Relaxed structures: UNi4Zn

One point defect at a time was put into UNi4Zn: Zn-on-Ni antisite; Zn vacancy; U vacancy. The perfect cell has 24 atoms. In each cell the atoms and the lattice relaxed.

UNi4Zn (F-43m), relaxed in LDA (our DFT code):
{"group": "F-43m", "cell": {"a": 6.699}, "sites": [["Ni", "16e", 0.1237, 0.1237, 0.3763], ["U", "4a", 0, 0, 0], ["Zn", "4d", 0.25, 0.25, 0.75]]}

A neutral Zn vacancy in UNi4Zn (F-43m), 24-atom cell, relaxed in r2SCAN (our DFT code):
{"group": "P-43m", "cell": {"a": 6.761}, "sites": [["Ni", "4e", 0.1248, 0.1248, 0.1248], ["Ni", "12i", 0.1239, 0.3718, 0.3718], ["U", "4e", 0.2639, 0.2639, 0.7361], ["Zn", "3d", 0, 0, 0.5]]}

A neutral Zn vacancy in UNi4Zn (F-43m), 24-atom cell, relaxed in PBEsol (VASP):
{"group": "P-43m", "cell": {"a": 6.73}, "sites": [["Ni", "4e", 0.1247, 0.1247, 0.1247], ["Ni", "12i", 0.1239, 0.3721, 0.3721], ["U", "4e", 0.2633, 0.2633, 0.7367], ["Zn", "3d", 0, 0, 0.5]]}

A neutral Zn vacancy in UNi4Zn (F-43m), 24-atom cell, relaxed in LDA (our DFT code):
{"group": "P-43m", "cell": {"a": 6.669}, "sites": [["Ni", "4e", 0.1247, 0.1247, 0.1247], ["Ni", "12i", 0.1239, 0.372, 0.372], ["U", "4e", 0.2631, 0.2631, 0.7369], ["Zn", "3d", 0, 0, 0.5]]}

A neutral U vacancy in UNi4Zn (F-43m), 24-atom cell, relaxed in r2SCAN (our DFT code):
{"group": "P-43m", "cell": {"a": 6.735}, "sites": [["Ni", "4e", 0.3771, 0.3771, 0.3771], ["Ni", "12i", 0.1277, 0.1277, 0.3812], ["U", "3c", 0, 0.5, 0.5], ["Zn", "4e", 0.1985, 0.1985, 0.8015]]}

A neutral U vacancy in UNi4Zn (F-43m), 24-atom cell, relaxed in PBEsol (VASP):
{"group": "P-43m", "cell": {"a": 6.705}, "sites": [["Ni", "4e", 0.3769, 0.3769, 0.3769], ["Ni", "12i", 0.1277, 0.1277, 0.381], ["U", "3c", 0, 0.5, 0.5], ["Zn", "4e", 0.2033, 0.2033, 0.7967]]}

A neutral U vacancy in UNi4Zn (F-43m), 24-atom cell, relaxed in LDA (our DFT code):
{"group": "P-43m", "cell": {"a": 6.641}, "sites": [["Ni", "4e", 0.3769, 0.3769, 0.3769], ["Ni", "12i", 0.1274, 0.1274, 0.3807], ["U", "3c", 0, 0.5, 0.5], ["Zn", "4e", 0.1994, 0.1994, 0.8006]]}
